Relaxed structures: CdZn3STe3

One point defect at a time was put into CdZn3STe3: Cd vacancy; S-on-Te antisite (next to 1 Cd and 3 Zn); Te vacancy (next to 2 Cd and 2 Zn). The perfect cell has 32 atoms. Its lattice was held, and the atoms relaxed.

A neutral Cd vacancy in CdZn3STe3 (Pmm2), 32-atom cell, relaxed in r2SCAN:
{"group": "Fmm2", "cell": {"a": 17.058, "b": 17.293, "c": 11.952}, "sites": [["Cd", "4a", 0, 0, 0.1291], ["Cd", "8d", 0.2384, 0, 0.6313], ["S", "16e", 0.1246, 0.2477, 0.5032], ["Te", "8c", 0, 0.1221, 0.7471], ["Te", "8c", 0, 0.1397, 0.2493], ["Te", "8d", 0.1037, 0, 0.4906], ["Te", "8d", 0.131, 0, 0.9842], ["Te", "16e", 0.2493, 0.1359, 0.7564], ["Zn", "8b", 0.25, 0.25, 0.1064], ["Zn", "8c", 0, 0.241, 0.6101], ["Zn", "16e", 0.1198, 0.1426, 0.8814], ["Zn", "16e", 0.1227, 0.1369, 0.3841]]}

A neutral Cd vacancy in CdZn3STe3 (Pmm2), 32-atom cell, relaxed in PBEsol:
{"group": "Fmm2", "cell": {"a": 16.916, "b": 17.128, "c": 11.859}, "sites": [["Cd", "4a", 0, 0, 0.1291], ["Cd", "8d", 0.2396, 0, 0.6307], ["S", "16e", 0.1244, 0.248, 0.5031], ["Te", "8c", 0, 0.1196, 0.744], ["Te", "8c", 0, 0.1395, 0.2499], ["Te", "8d", 0.1025, 0, 0.4948], ["Te", "8d", 0.1305, 0, 0.9829], ["Te", "16e", 0.2494, 0.1358, 0.7566], ["Zn", "8b", 0.25, 0.25, 0.1057], ["Zn", "8c", 0, 0.2409, 0.6098], ["Zn", "16e", 0.1192, 0.1426, 0.8804], ["Zn", "16e", 0.1227, 0.1358, 0.3856]]}

A neutral S-on-Te antisite (next to 1 Cd and 3 Zn) in CdZn3STe3 (Pmm2), 32-atom cell, relaxed in r2SCAN:
32
Lattice="8.5291 0 5.9759 -8.5291 0 5.9759 0 -8.6467 5.9759" pbc="T T T"
S -0.033 -0.032 1.498
Zn -0.178 -1.889 3.024
Te 2.082 -1.965 4.43
S -2.132 -1.908 4.415
Cd -2.132 -4.123 5.736
Cd 2.163 -4.321 5.916
Zn -2.132 -0.139 6.058
Zn -6.412 -0.024 6.21
Zn 2.147 -0.024 6.21
S -4.246 -0.034 7.395
S -0.019 -0.034 7.395
S 4.298 -0.032 7.474
Te -4.222 -4.308 7.623
Te -0.042 -4.308 7.623
Te 4.295 -4.301 7.724
Zn 4.293 -6.77 8.845
Zn -4.258 -6.738 8.848
Zn -0.006 -6.738 8.848
Zn -4.288 -1.913 8.854
Zn 0.023 -1.913 8.854
Zn 4.442 -1.889 9
Te -6.404 -6.691 10.406
Te -2.132 -6.72 10.405
Te 2.139 -6.691 10.406
Te 6.397 -6.639 10.434
Te 2.182 -1.965 10.406
Te -2.132 -1.944 10.408
Cd -2.132 -4.333 11.861
Cd 2.101 -4.321 11.892
Zn 6.397 -8.627 12.194
Te -0.031 -4.301 13.7
Zn -0.028 -6.77 14.821

A neutral S-on-Te antisite (next to 1 Cd and 3 Zn) in CdZn3STe3 (Pmm2), 32-atom cell, relaxed in PBEsol:
32
Lattice="8.4581 0 5.9293 -8.4581 0 5.9293 0 -8.5641 5.9293" pbc="T T T"
S -0.032 -0.033 1.485
Zn -0.178 -1.873 3.002
S -2.115 -1.891 4.383
Te 2.066 -1.947 4.394
Cd -2.115 -4.081 5.688
Cd 2.144 -4.28 5.869
Zn -2.115 -0.137 6.017
Zn -6.363 -0.025 6.171
Zn 2.134 -0.025 6.171
S -4.211 -0.034 7.331
S -0.018 -0.034 7.331
S 4.261 -0.033 7.414
Te -4.184 -4.268 7.561
Te -0.045 -4.268 7.561
Te 4.257 -4.261 7.664
Zn -4.224 -6.672 8.778
Zn -0.005 -6.672 8.778
Zn 4.257 -6.709 8.773
Zn -4.253 -1.894 8.784
Zn 0.023 -1.894 8.784
Zn 4.407 -1.873 8.931
Te -2.115 -6.651 10.325
Te -6.352 -6.628 10.326
Te 2.123 -6.628 10.326
Te -2.115 -1.924 10.326
Te 2.164 -1.947 10.323
Te 6.344 -6.572 10.352
Cd -2.115 -4.288 11.772
Cd 2.085 -4.28 11.799
Zn 6.344 -8.542 12.104
Te -0.028 -4.261 13.594
Zn -0.028 -6.709 14.702

A neutral Te vacancy (next to 2 Cd and 2 Zn) in CdZn3STe3 (Pmm2), 32-atom cell, relaxed in r2SCAN:
{"group": "Fmm2", "cell": {"a": 17.058, "b": 17.293, "c": 11.952}, "sites": [["Cd", "8d", 0.0804, 0, 0.222], ["Cd", "8d", 0.1297, 0, 0.7568], ["S", "8b", 0.25, 0.25, 0.1302], ["S", "8c", 0, 0.2438, 0.6358], ["Te", "4a", 0, 0, 0.6134], ["Te", "8d", 0.236, 0, 0.12], ["Te", "16e", 0.1247, 0.1287, 0.3767], ["Te", "16e", 0.1265, 0.1365, 0.8843], ["Zn", "8c", 0, 0.1371, 0.5063], ["Zn", "8c", 0, 0.1697, 0.9923], ["Zn", "16e", 0.1284, 0.2469, 0.2386], ["Zn", "16e", 0.2465, 0.1369, 0.5134]]}

A neutral Te vacancy (next to 2 Cd and 2 Zn) in CdZn3STe3 (Pmm2), 32-atom cell, relaxed in PBEsol:
{"group": "Fmm2", "cell": {"a": 16.916, "b": 17.128, "c": 11.859}, "sites": [["Cd", "8d", 0.0806, 0, 0.2224], ["Cd", "8d", 0.1294, 0, 0.7568], ["S", "8b", 0.25, 0.25, 0.1302], ["S", "8c", 0, 0.2438, 0.6366], ["Te", "4a", 0, 0, 0.6127], ["Te", "8d", 0.2356, 0, 0.1205], ["Te", "16e", 0.1246, 0.1279, 0.3761], ["Te", "16e", 0.1269, 0.1365, 0.8841], ["Zn", "8c", 0, 0.1379, 0.5063], ["Zn", "8c", 0, 0.1684, 0.9932], ["Zn", "16e", 0.1282, 0.2468, 0.2381], ["Zn", "16e", 0.2463, 0.1368, 0.5136]]}
